Relaxed structures: Ga5Al7

Films of Ga5Al7 with (100) faces were cut to different thicknesses. Each has the bulk's composition, and bare surfaces. Indices refer to the conventional cell of the ordered crystal (C2/m). On the hexagonal axes of the simpler crystal in which Al and Ga aren't told apart, (100) is of the type {10-12}. The in-plane lattice was held at the bulk's, and all atoms relaxed.

The (100) surface of Ga5Al7 (C2/m), 6.6 Å film, relaxed in r2SCAN:
12
Lattice="10.7551 0 0 0 2.834 0 0 0 18.1405" pbc="T T F"
Ga 10.323 0 6.533
Al 2.358 0 6.882
Ga 7.644 1.417 6.851
Al 5.159 0 7.134
Al 0.624 1.417 8.78
Al 8.841 0 9.07
Ga 3.463 1.417 9.07
Al 6.303 1.417 9.36
Al 1.768 0 11.006
Al 4.568 0 11.258
Ga 10.037 1.417 11.29
Ga 7.358 0 11.608

The (100) surface of Ga5Al7 (C2/m), 6.6 Å film, relaxed in PBEsol:
12
Lattice="10.7875 0 0 0 2.8409 0 0 0 18.1405" pbc="T T F"
Ga 10.334 0 6.575
Ga 7.679 1.42 6.843
Al 2.346 0 6.89
Al 5.158 0 7.111
Al 0.631 1.42 8.811
Al 8.867 0 9.07
Ga 3.473 1.42 9.07
Al 6.316 1.42 9.33
Al 1.789 0 11.03
Al 4.601 0 11.251
Ga 10.056 1.42 11.298
Ga 7.401 0 11.565

The (100) surface of Ga5Al7 (C2/m), 13.1 Å film, relaxed in r2SCAN:
24
Lattice="10.7551 0 0 0 2.834 0 0 0 24.6934" pbc="T T F"
Ga 10.247 0 6.531
Ga 7.551 1.417 6.939
Al 2.327 0 6.976
Al 5.074 0 7.316
Al 0.565 1.417 8.737
Al 8.812 0 9.047
Ga 3.393 1.417 9.197
Al 6.276 1.417 9.453
Al 1.703 0 10.998
Ga 10.026 1.417 11.196
Al 4.589 0 11.288
Ga 7.462 0 11.574
Ga 2.928 1.417 13.119
Al 5.801 1.417 13.406
Ga 0.363 0 13.498
Al 8.686 1.417 13.695
Al 4.114 0 15.241
Ga 6.996 0 15.496
Al 1.578 1.417 15.647
Al 9.825 0 15.956
Al 5.315 1.417 17.378
Al 8.062 1.417 17.718
Ga 2.838 0 17.755
Ga 0.142 1.417 18.163

The (100) surface of Ga5Al7 (C2/m), 13.1 Å film, relaxed in PBEsol:
24
Lattice="10.7875 0 0 0 2.8409 0 0 0 24.6934" pbc="T T F"
Ga 10.26 0 6.518
Ga 7.599 1.42 6.91
Al 2.317 0 6.952
Al 5.087 0 7.281
Al 0.563 1.42 8.735
Al 8.836 0 9.043
Ga 3.402 1.42 9.18
Al 6.293 1.42 9.429
Al 1.71 0 10.99
Ga 10.045 1.42 11.202
Al 4.604 0 11.279
Ga 7.483 0 11.567
Ga 2.937 1.42 13.127
Al 5.816 1.42 13.414
Ga 0.375 0 13.492
Al 8.71 1.42 13.703
Al 4.128 0 15.264
Ga 7.019 0 15.513
Al 1.584 1.42 15.65
Al 9.857 0 15.958
Al 5.334 1.42 17.412
Al 8.103 1.42 17.741
Ga 2.821 0 17.783
Ga 0.16 1.42 18.176

The (100) surface of Ga5Al7 (C2/m), 19.7 Å film, relaxed in r2SCAN:
36
Lattice="10.7551 0 0 0 2.834 0 0 0 31.2464" pbc="T T F"
Ga 10.237 0 6.634
Ga 7.537 1.417 6.949
Al 2.329 0 7.028
Al 5.093 0 7.29
Al 0.581 1.417 8.809
Al 8.798 0 9.089
Ga 3.443 1.417 9.2
Al 6.284 1.417 9.475
Al 1.712 0 11.002
Ga 9.976 1.417 11.226
Al 4.598 0 11.313
Ga 7.436 0 11.645
Ga 2.91 1.417 13.118
Ga 0.324 0 13.473
Al 5.758 1.417 13.462
Al 8.632 1.417 13.773
Al 4.065 0 15.284
Ga 6.926 0 15.623
Al 1.549 1.417 15.623
Al 9.787 0 15.962
Al 5.221 1.417 17.473
Ga 2.773 0 17.773
Al 8.095 1.417 17.784
Ga 0.187 1.417 18.129
Ga 6.416 0 19.602
Al 9.254 0 19.933
Ga 3.876 1.417 20.02
Al 1.385 0 20.245
Al 7.568 1.417 21.771
Ga 10.409 1.417 22.046
Al 5.054 0 22.157
Al 2.516 1.417 22.438
Al 8.759 0 23.957
Al 0.768 0 24.218
Ga 6.316 1.417 24.297
Ga 3.616 0 24.612

The (100) surface of Ga5Al7 (C2/m), 19.7 Å film, relaxed in PBEsol:
36
Lattice="10.7875 0 0 0 2.8409 0 0 0 31.2464" pbc="T T F"
Ga 10.26 0 6.615
Ga 7.588 1.42 6.886
Al 2.326 0 6.979
Al 5.11 0 7.215
Al 0.593 1.42 8.791
Al 8.825 0 9.063
Ga 3.464 1.42 9.153
Al 6.31 1.42 9.413
Al 1.736 0 10.976
Ga 10.005 1.42 11.209
Al 4.628 0 11.276
Ga 7.469 0 11.607
Ga 2.929 1.42 13.11
Ga 0.347 0 13.44
Al 5.784 1.42 13.446
Al 8.663 1.42 13.757
Al 4.079 0 15.289
Ga 6.947 0 15.623
Al 1.553 1.42 15.623
Al 9.815 0 15.957
Al 5.231 1.42 17.49
Ga 2.759 0 17.806
Al 8.11 1.42 17.8
Ga 0.178 1.42 18.136
Ga 6.425 0 19.639
Al 9.266 0 19.97
Ga 3.889 1.42 20.037
Al 1.37 0 20.27
Al 7.584 1.42 21.833
Ga 10.43 1.42 22.094
Al 5.069 0 22.183
Al 2.513 1.42 22.456
Al 8.784 0 24.031
Al 0.78 0 24.267
Ga 6.306 1.42 24.36
Ga 3.634 0 24.632
